Relaxed structures: PbTiO3

A uniaxial stress strained PbTiO3 along [110]. Positive strain is tensile. The atoms and the rest of the lattice relaxed, so that the only stress is the imposed one.

PbTiO3 (P4mm), +2.4% uniaxial strain along [110], relaxed in PBEsol (VASP) (doubtful):
{"group": "Cmm2", "cell": {"a": 5.487, "b": 5.613, "c": 4.07}, "sites": [["O", "2b", 0, 0.5, 0.0093], ["O", "4c", 0.25, 0.25, 0.5005], ["Pb", "2a", 0, 0, 0.1094], ["Ti", "2b", 0, 0.5, 0.5706]]}

PbTiO3 (P4mm), +2.4% uniaxial strain along [110], other dimensions held, relaxed in PBEsol (VASP):
{"group": "Cmm2", "cell": {"a": 5.482, "b": 5.613, "c": 4.186}, "sites": [["O", "2b", 0, 0.5, 0.9993], ["O", "4c", 0.25, 0.25, 0.4959], ["Pb", "2a", 0, 0, 0.1222], ["Ti", "2b", 0, 0.5, 0.5769]]}
